Trigonal Ca2PtCu3 from first principles

Ca2PtCu3 was derived from Ca2PtNi3 (R-3m) by replacing Ni by Cu.

The DFT code relaxed the cell in r2SCAN, with the DFT code's soft PAW datasets, plane waves to 500 eV, Gaussian smearing of 0.1 eV. A copy was also relaxed with the hybrid HSE06.

Computing times, on virtual CPUs of a shared AMD EPYC server
Method | k-points | One run
r2SCAN | 10×10×10 | 73 s on 1 CPU
r2SCAN+SOC | 10×10×10 | 2.6 min on 4 CPUs
HSE06 | 8×8×8 | 43 s on 8 CPUs
One run is the wall time to compute the 6-atom cell from scratch, at fixed geometry with those k-points, plus any analysis of its bands, orbitals and charges, which differs between methods.

The plasma energy is the unscreened one, from the bands' slopes on the Fermi surface, which was sampled on a fine grid of its own, and not on the k-mesh. It is not the plasmon's energy, which is shifted by transitions between bands. Among metals that have been measured, Drude fits to optical data mostly come within 10% of such values for simple and noble metals. They are up to about 40% lower for transition metals and their compounds, and lower still for strongly correlated ones. The mean over directions is a root mean square. Spin-orbit coupling can matter with Pt: in tests on metals with 5d elements, it lowered the plasma energy by 5% typically and 17% at most. The resistivity is only the part that phonons cause in a perfect, ordered crystal, by the Boltzmann equation with harmonic phonons and no thermal expansion. In tests, half of 74 compounds measured 1.1 to 2 times r2SCAN's value, or 1.2 to 2.1 times PBEsol's, in part from their defects. A quarter measured more, carbides often several times as much, and a few about a third less than was computed. Spin-orbit coupling is left out, and can matter with Pt: in tests with Ta, W, Re, Ir and Pt, leaving it out put the resistivity 4 to 36% low. The mean over directions is the inverse of the mean conductivity, and is near a polycrystal's value. HSE06 tends to make a metal's bands too wide and its moments too large, so a GGA is often nearer to measurement.

The crystal is trigonal (R-3m). Its primitive cell in POSCAR format:
Ca2PtCu3
1.0
2.6057 1.5044 4.3896
-2.6057 1.5044 4.3896
0 -3.0087 4.3896
Ca Cu Pt
2 3 1
Direct
0.3743 0.3743 0.3743
0.6257 0.6257 0.6257
0 0 0.5
0.5 0 0
0 0.5 0
0 0 0

Method | Formation energy (eV/atom) | Volume per atom (Å³) | Resistivity from phonons at 300 K (mean over directions), in μΩ cm | Drude plasma energy (mean over directions), in eV
r2SCAN | −0.408 | 17.21 | 24.5 | 3.81
HSE06 | −0.400 | 17.89 | n/a | n/a

It has no band gap in r2SCAN. It has none in HSE06 either.

At 0 K, r2SCAN finds no imaginary vibration in a supercell of 48 atoms.